Relaxed structures: SrPb2SnTe3S

A uniaxial stress strained SrPb2SnTe3S along [100]. Positive strain is tensile. Indices refer to the conventional cell of the ordered crystal (Pm). The atoms and the rest of the lattice relaxed, so that the only stress is the imposed one.

SrPb2SnTe3S (Pm), relaxed in HSE06 (VASP):
{"group": "Pm", "cell": {"a": 7.909, "b": 4.487, "c": 7.925, "beta": 107.5}, "sites": [["Pb", "1a", 0.4857, 0, 0.5063], ["Pb", "1b", 0.5205, 0.5, 0.0211], ["S", "1a", 0.2112, 0, 0.7136], ["Sn", "1b", 0.0346, 0.5, 0.5363], ["Sr", "1a", 0.0115, 0, 0.9803], ["Te", "1a", 0.7431, 0, 0.2482], ["Te", "1b", 0.2478, 0.5, 0.2535], ["Te", "1b", 0.7456, 0.5, 0.7408]]}

SrPb2SnTe3S (Pm), relaxed in PBEsol (VASP):
{"group": "Pm", "cell": {"a": 7.768, "b": 4.454, "c": 7.821, "beta": 108.18}, "sites": [["Pb", "1a", 0.4841, 0, 0.5059], ["Pb", "1b", 0.5138, 0.5, 0.0155], ["S", "1a", 0.2208, 0, 0.7212], ["Sn", "1b", 0.0331, 0.5, 0.5353], ["Sr", "1a", 0.0111, 0, 0.9787], ["Te", "1a", 0.7481, 0, 0.2521], ["Te", "1b", 0.2447, 0.5, 0.2522], ["Te", "1b", 0.7443, 0.5, 0.739]]}

SrPb2SnTe3S (Pm), -2% uniaxial strain along [100], relaxed in HSE06 (VASP):
{"group": "Pm", "cell": {"a": 7.751, "b": 4.506, "c": 7.999, "beta": 107.62}, "sites": [["Pb", "1a", 0.4833, 0, 0.5057], ["Pb", "1b", 0.5205, 0.5, 0.0239], ["S", "1a", 0.213, 0, 0.713], ["Sn", "1b", 0.032, 0.5, 0.537], ["Sr", "1a", 0.013, 0, 0.979], ["Te", "1a", 0.7469, 0, 0.2484], ["Te", "1b", 0.2463, 0.5, 0.2527], ["Te", "1b", 0.7449, 0.5, 0.7403]]}

SrPb2SnTe3S (Pm), -2% uniaxial strain along [100], relaxed in PBEsol (VASP):
{"group": "Pm", "cell": {"a": 7.612, "b": 4.474, "c": 7.899, "beta": 108.34}, "sites": [["Pb", "1a", 0.4832, 0, 0.5041], ["Pb", "1b", 0.513, 0.5, 0.0172], ["S", "1a", 0.2228, 0, 0.7214], ["Sn", "1b", 0.0318, 0.5, 0.5365], ["Sr", "1a", 0.0125, 0, 0.9777], ["Te", "1a", 0.7513, 0, 0.252], ["Te", "1b", 0.2424, 0.5, 0.2519], ["Te", "1b", 0.7431, 0.5, 0.7392]]}

SrPb2SnTe3S (Pm), -2% uniaxial strain along [100], relaxed in r2SCAN (VASP):
{"group": "Pm", "cell": {"a": 7.77, "b": 4.52, "c": 8.014, "beta": 107.75}, "sites": [["Pb", "1a", 0.484, 0, 0.505], ["Pb", "1b", 0.5184, 0.5, 0.0221], ["S", "1a", 0.215, 0, 0.7153], ["Sn", "1b", 0.0341, 0.5, 0.5388], ["Sr", "1a", 0.0125, 0, 0.9792], ["Te", "1a", 0.746, 0, 0.2474], ["Te", "1b", 0.2452, 0.5, 0.2523], ["Te", "1b", 0.7449, 0.5, 0.7399]]}

SrPb2SnTe3S (Pm), -1% uniaxial strain along [100], relaxed in HSE06 (VASP):
{"group": "Pm", "cell": {"a": 7.831, "b": 4.496, "c": 7.96, "beta": 107.55}, "sites": [["Pb", "1a", 0.4844, 0, 0.5061], ["Pb", "1b", 0.5205, 0.5, 0.0225], ["S", "1a", 0.2121, 0, 0.7133], ["Sn", "1b", 0.0333, 0.5, 0.5366], ["Sr", "1a", 0.0122, 0, 0.9796], ["Te", "1a", 0.745, 0, 0.2483], ["Te", "1b", 0.2471, 0.5, 0.2531], ["Te", "1b", 0.7453, 0.5, 0.7405]]}

SrPb2SnTe3S (Pm), -1% uniaxial strain along [100], relaxed in PBEsol (VASP):
{"group": "Pm", "cell": {"a": 7.69, "b": 4.464, "c": 7.86, "beta": 108.26}, "sites": [["Pb", "1a", 0.4836, 0, 0.5051], ["Pb", "1b", 0.5133, 0.5, 0.0163], ["S", "1a", 0.2218, 0, 0.7213], ["Sn", "1b", 0.0323, 0.5, 0.5358], ["Sr", "1a", 0.0119, 0, 0.9783], ["Te", "1a", 0.7497, 0, 0.252], ["Te", "1b", 0.2437, 0.5, 0.2521], ["Te", "1b", 0.7438, 0.5, 0.7391]]}

SrPb2SnTe3S (Pm), -1% uniaxial strain along [100], relaxed in r2SCAN (VASP):
{"group": "Pm", "cell": {"a": 7.85, "b": 4.51, "c": 7.976, "beta": 107.68}, "sites": [["Pb", "1a", 0.4852, 0, 0.5053], ["Pb", "1b", 0.5184, 0.5, 0.0207], ["S", "1a", 0.2141, 0, 0.7156], ["Sn", "1b", 0.0353, 0.5, 0.5384], ["Sr", "1a", 0.0117, 0, 0.9799], ["Te", "1a", 0.7441, 0, 0.2473], ["Te", "1b", 0.246, 0.5, 0.2526], ["Te", "1b", 0.7453, 0.5, 0.7402]]}

SrPb2SnTe3S (Pm), +1% uniaxial strain along [100], relaxed in HSE06 (VASP):
{"group": "Pm", "cell": {"a": 7.889, "b": 4.477, "c": 7.989, "beta": 107.46}, "sites": [["Pb", "1a", 0.5062, 0, 0.4873], ["Pb", "1b", 0.0197, 0.5, 0.5205], ["S", "1a", 0.7141, 0, 0.2101], ["Sn", "1b", 0.5361, 0.5, 0.0363], ["Sr", "1a", 0.9809, 0, 0.0107], ["Te", "1a", 0.2481, 0, 0.741], ["Te", "1b", 0.2539, 0.5, 0.2483], ["Te", "1b", 0.7411, 0.5, 0.7457]]}

SrPb2SnTe3S (Pm), +1% uniaxial strain along [100], relaxed in PBEsol (VASP):
{"group": "Pm", "cell": {"a": 7.783, "b": 4.445, "c": 7.845, "beta": 108.11}, "sites": [["Pb", "1a", 0.5068, 0, 0.4847], ["Pb", "1b", 0.0146, 0.5, 0.5142], ["S", "1a", 0.7211, 0, 0.2196], ["Sn", "1b", 0.5348, 0.5, 0.034], ["Sr", "1a", 0.9794, 0, 0.0103], ["Te", "1a", 0.2521, 0, 0.7463], ["Te", "1b", 0.2523, 0.5, 0.2459], ["Te", "1b", 0.739, 0.5, 0.7448]]}

SrPb2SnTe3S (Pm), +1% uniaxial strain along [100], relaxed in r2SCAN (VASP):
{"group": "Pm", "cell": {"a": 7.902, "b": 4.491, "c": 8.009, "beta": 107.6}, "sites": [["Pb", "1a", 0.5052, 0, 0.4884], ["Pb", "1b", 0.0172, 0.5, 0.5183], ["S", "1a", 0.7168, 0, 0.2122], ["Sn", "1b", 0.5382, 0.5, 0.0389], ["Sr", "1a", 0.9813, 0, 0.0099], ["Te", "1a", 0.2468, 0, 0.7398], ["Te", "1b", 0.2536, 0.5, 0.247], ["Te", "1b", 0.7409, 0.5, 0.7456]]}

SrPb2SnTe3S (Pm), +2% uniaxial strain along [100], relaxed in HSE06 (VASP):
{"group": "Pm", "cell": {"a": 7.856, "b": 4.468, "c": 8.069, "beta": 107.44}, "sites": [["Pb", "1a", 0.5057, 0, 0.4894], ["Pb", "1b", 0.0181, 0.5, 0.5203], ["S", "1a", 0.7147, 0, 0.2091], ["Sn", "1b", 0.5363, 0.5, 0.0383], ["Sr", "1a", 0.9815, 0, 0.01], ["Te", "1a", 0.2478, 0, 0.7387], ["Te", "1b", 0.2544, 0.5, 0.2486], ["Te", "1b", 0.7416, 0.5, 0.7457]]}

SrPb2SnTe3S (Pm), +2% uniaxial strain along [100], relaxed in PBEsol (VASP):
{"group": "Pm", "cell": {"a": 7.746, "b": 4.437, "c": 7.923, "beta": 108.06}, "sites": [["Pb", "1a", 0.5075, 0, 0.4852], ["Pb", "1b", 0.0138, 0.5, 0.5149], ["S", "1a", 0.721, 0, 0.2184], ["Sn", "1b", 0.5345, 0.5, 0.035], ["Sr", "1a", 0.9799, 0, 0.0095], ["Te", "1a", 0.2521, 0, 0.7446], ["Te", "1b", 0.2523, 0.5, 0.247], ["Te", "1b", 0.7389, 0.5, 0.7453]]}

SrPb2SnTe3S (Pm), +2% uniaxial strain along [100], relaxed in r2SCAN (VASP):
{"group": "Pm", "cell": {"a": 7.867, "b": 4.484, "c": 8.088, "beta": 107.59}, "sites": [["Pb", "1a", 0.5047, 0, 0.4904], ["Pb", "1b", 0.0152, 0.5, 0.5182], ["S", "1a", 0.7177, 0, 0.2114], ["Sn", "1b", 0.5383, 0.5, 0.0412], ["Sr", "1a", 0.982, 0, 0.009], ["Te", "1a", 0.2464, 0, 0.7375], ["Te", "1b", 0.2543, 0.5, 0.2471], ["Te", "1b", 0.7414, 0.5, 0.7453]]}

SrPb2SnTe3S (Pm), +2% uniaxial strain along [100], other dimensions held, relaxed in HSE06 (VASP):
{"group": "Pm", "cell": {"a": 7.939, "b": 4.486, "c": 8.068, "beta": 107.83}, "sites": [["Pb", "1a", 0.5038, 0, 0.4905], ["Pb", "1b", 0.0187, 0.5, 0.5199], ["S", "1a", 0.7146, 0, 0.2085], ["Sn", "1b", 0.5377, 0.5, 0.0385], ["Sr", "1a", 0.9808, 0, 0.0109], ["Te", "1a", 0.247, 0, 0.7382], ["Te", "1b", 0.2549, 0.5, 0.248], ["Te", "1b", 0.7424, 0.5, 0.7454]]}

SrPb2SnTe3S (Pm), +2% uniaxial strain along [100], other dimensions held, relaxed in PBEsol (VASP):
{"group": "Pm", "cell": {"a": 7.837, "b": 4.454, "c": 7.923, "beta": 108.52}, "sites": [["Pb", "1a", 0.5062, 0, 0.4859], ["Pb", "1b", 0.0149, 0.5, 0.5148], ["S", "1a", 0.72, 0, 0.2179], ["Sn", "1b", 0.5355, 0.5, 0.035], ["Sr", "1a", 0.9791, 0, 0.0109], ["Te", "1a", 0.2515, 0, 0.7441], ["Te", "1b", 0.2528, 0.5, 0.2462], ["Te", "1b", 0.7398, 0.5, 0.7451]]}

SrPb2SnTe3S (Pm), +2% uniaxial strain along [100], other dimensions held, relaxed in r2SCAN (VASP):
{"group": "Pm", "cell": {"a": 7.952, "b": 4.501, "c": 8.088, "beta": 107.98}, "sites": [["Pb", "1a", 0.503, 0, 0.4911], ["Pb", "1b", 0.0162, 0.5, 0.5181], ["S", "1a", 0.7173, 0, 0.2108], ["Sn", "1b", 0.5396, 0.5, 0.0413], ["Sr", "1a", 0.9812, 0, 0.01], ["Te", "1a", 0.2458, 0, 0.7371], ["Te", "1b", 0.2547, 0.5, 0.2465], ["Te", "1b", 0.7422, 0.5, 0.7451]]}
